Relaxed structures: GeSi2N4

In GeSi2N4, one Ge atom in 4 (site 2 of 2) was replaced by Al, In or Sb. All runs used one cell of 28 atoms, in which the atoms and the lattice relaxed.

Al substituting for Ge (site 2 of 2) in GeSi2N4 (Pm), 1 in 4, spin-polarized, relaxed in PBEsol (VASP):
28
Lattice="0 -5.9274 0 7.7631 0 0.0293 -3.8562 2.9637 6.7443" pbc="T T T"
N 5.334 -2.965 0.229
N 5.334 0.001 0.229
Si 5.301 -4.446 1.19
Si 5.314 -1.482 1.181
Si 2.261 -4.446 1.6
Si 2.25 -1.482 1.601
N 1.415 -2.963 2.055
N 1.415 -0.001 2.055
N -1.022 -4.446 2.207
N 3.882 -4.446 2.178
N -1.026 -1.482 2.208
N 3.886 -1.482 2.202
Si -0.208 -2.964 2.736
Si -0.208 0.001 2.736
Ge 4.12 -1.482 4.039
Al 4.081 1.482 4.006
N 0.061 -2.954 4.466
N 4.978 -2.971 4.503
N 0.061 -0.009 4.466
N 4.978 0.007 4.503
N 2.425 -1.482 4.772
N 2.412 1.482 4.781
Si 1.639 -2.975 5.218
Si 1.639 0.012 5.218
Ge -1.391 -2.959 5.593
Ge -1.391 -0.005 5.593
N -1.44 -1.482 6.632
N -1.404 1.482 6.634

In substituting for Ge (site 2 of 2) in GeSi2N4 (Pm), 1 in 4, spin-polarized, relaxed in PBEsol (VASP):
28
Lattice="0 -5.994 0 7.8363 0 0.0291 -3.893 2.997 6.8202" pbc="T T T"
N 5.394 -3.001 0.259
N 5.394 0.004 0.259
Si 5.383 -4.496 1.196
Si 5.371 -1.499 1.216
Si 2.225 -4.496 1.573
Si 2.261 -1.499 1.614
N 3.878 -4.496 2.024
N 1.42 -2.995 2.085
N 1.42 -0.002 2.085
N -1.014 -1.499 2.213
N 3.91 -1.499 2.227
N -1.027 -4.496 2.252
Si -0.218 -2.988 2.791
Si -0.218 -0.009 2.791
In 4.098 1.499 4.044
Ge 4.159 -1.499 4.081
N 0.073 -2.956 4.531
N 5.184 -2.888 4.463
N 5.184 -0.109 4.463
N 0.073 -0.041 4.531
N 2.47 -1.499 4.876
N 2.294 1.499 4.947
Si 1.622 -2.981 5.322
Si 1.622 -0.016 5.322
Ge -1.375 -2.978 5.669
Ge -1.375 -0.019 5.669
N -1.541 -1.499 6.691
N -1.457 1.499 6.699

Sb substituting for Ge (site 2 of 2) in GeSi2N4 (Pm), 1 in 4, spin-polarized, relaxed in PBEsol (VASP) (doubtful):
28
Lattice="0 -5.9607 0 7.747 0 -0.1265 -3.9841 2.9804 7.0009" pbc="T T T"
N 5.302 -2.985 0.19
N 5.302 0.004 0.19
Si 5.305 -4.471 1.099
Si 5.256 -1.49 1.156
Si 2.127 -4.471 1.452
Si 2.182 -1.49 1.542
N 3.792 -4.471 1.859
N 1.34 -2.984 2.039
N 1.34 0.003 2.039
N 3.803 -1.49 2.17
N -1.069 -4.471 2.345
N -1.066 -1.49 2.336
Si -0.248 -2.976 2.855
Si -0.248 -0.005 2.855
Sb 3.829 1.49 3.88
Ge 4.001 -1.49 4.014
N 4.993 -2.954 4.374
N 4.993 -0.026 4.374
N 0.03 -2.973 4.607
N 0.03 -0.007 4.607
N 2.41 -1.49 4.999
N 2.355 1.49 5.306
Si 1.55 -2.968 5.464
Si 1.55 -0.012 5.464
Ge -1.432 -2.985 5.744
Ge -1.432 0.005 5.744
N -1.736 -1.49 6.731
N -1.579 1.49 6.806
